Crystal record: IrCu2Al (R3m)

This crystal was modelled from AgCu2Al (R3m; itself made from Cu3Al by substitution) by replacing Ag by Ir.

Method
We optimised the atoms and lattice with plane-wave r2SCAN in VASP, keeping the symmetry. For comparison we relaxed it with the machine-learned potential PET-OMat-S.

Computing times, on virtual CPUs of a shared Intel Xeon server
Method | k-points | One run
r2SCAN (VASP) | 10×10×10 | not given
r2SCAN (GPAW) | 10×10×10 | 11 min on 8 CPUs
PET-OMat-S | n/a | under 1 s on 1 CPU
One run is the wall time to compute the 8-atom cell from scratch, at fixed geometry with those k-points, plus any analysis of its bands, orbitals and charges, which differs between methods.

A machine-learned potential finds that this structure, once disturbed, distorts and gains at least 44 meV per atom. The density of states is a broadened average over interpolated bands, and can be 20% or more from the value at the Fermi level itself.

Structure
The crystal is trigonal (R3m). Its primitive cell in extended XYZ format, in Å:
8
Lattice="2.0601 3.5682 0 -2.0601 3.5682 0 0 -2.3788 6.9452" pbc="T T T"
Al 0 0 0.084
Al 0 2.379 3.397
Cu 0 2.379 0.681
Cu 0 0 2.698
Cu 0 0 5.107
Cu 0 4.758 4.451
Ir 0 4.758 1.838
Ir 0 2.379 6.053

Stability
At 0 K, PET-OMat-S finds it unstable, with imaginary vibration in a supercell of 32 atoms (down to 49i cm⁻¹).

Properties
Formation energy (eV/atom): r2SCAN gives −0.269, PET-OMat-S gives −0.243
Volume per atom (Å³): r2SCAN gives 12.76, PET-OMat-S gives 13.07
Bulk modulus (GPa): PET-OMat-S gives 177
Density of states at E_F (states/eV per atom): r2SCAN gives 0.43

It has no band gap in r2SCAN, and the states at the Fermi level are mainly Ir d and Cu d.